Computed properties of Bi6O8Se (R-3)

Bi6O8Se was built from Bi6O8S (R-3) by replacing S by Se.

Method
Structure relaxed by r2SCAN in the program VASP. Also run on that structure: G0W0@HSE06 (VASP). Relaxed separately: PBEsol (VASP).

Computing times, on virtual CPUs of a shared AMD EPYC server
Method | k-points | One run
r2SCAN (VASP) | 5×5×5 | 4.2 min on 8 CPUs
PBEsol (VASP) | 5×5×5 | 3.4 min on 4 CPUs
LAK (VASP) | 5×5×5 | 13 min on 2 CPUs
HSE06 (VASP) | 3×3×3 | 13 min on 16 CPUs
G0W0@HSE06 (VASP) | 2×2×2 | 57 min on 16 CPUs
evGW0@r2SCAN (VASP) | 2×2×2 | 21 min on 16 CPUs
One run is the wall time to compute the 15-atom cell from scratch, at fixed geometry with those k-points, plus any analysis of its bands, orbitals and charges, which differs between methods.

The G0W0@HSE06 gap is rough, as its basis and k-mesh aren't fully converged. Spin-orbit coupling is left out of the properties listed below, though the crystal holds Bi. Optical values are for the mean permittivity over polarisations, from direct transitions, broadened by 0.1 eV or more, and lack excitons, local fields and phonons. They have a k-mesh of their own (8×8×8), which can leave them a few per cent off. For G0W0@HSE06 they come from the transitions of r2SCAN, all moved by the difference between the direct gaps, which can jump by a few tenths of an eV where that gap changes its k-point or its bands. The onset of absorption is not the band gap. In tests on known crystals, it was typically 23% too low in PBEsol and 8% too low in r2SCAN.

Structure
The crystal is trigonal (R-3). Its primitive cell in fractional coordinates:
a, b, c = 8.134, 8.134, 8.134 Å; α, β, γ = 50.1°, 50.1°, 50.1°
O 0.5925 0.5925 0.5925
O 0.4075 0.4075 0.4075
O 0.8401 0.6105 0.1469
O 0.1599 0.3895 0.8531
O 0.6105 0.1469 0.8401
O 0.3895 0.8531 0.1599
O 0.1469 0.8401 0.6105
O 0.8531 0.1599 0.3895
Se 0 0 0
Bi 0.8906 0.2523 0.5652
Bi 0.1094 0.7477 0.4348
Bi 0.2523 0.5652 0.8906
Bi 0.7477 0.4348 0.1094
Bi 0.5652 0.8906 0.2523
Bi 0.4348 0.1094 0.7477

Stability
At 0 K, the machine-learned potential MACE-MPA-0 finds no imaginary vibration at the zone centre.

Properties
Method | Band gap (eV) | Formation energy (eV/atom) | Volume per atom (Å³) | Onset of strong absorption (10 per μm), in eV
r2SCAN | 2.29 | −1.200 | 19.44 | 2.83
G0W0@HSE06 | 3.06 | n/a | n/a | 3.63
PBEsol | 1.79 | −1.163 | 18.22 | 2.44

In r2SCAN the gap is indirect; the valence edge is mainly O p and Se p. The self-consistent evGW0@r2SCAN in the program VASP gives a band gap of 2.80 eV.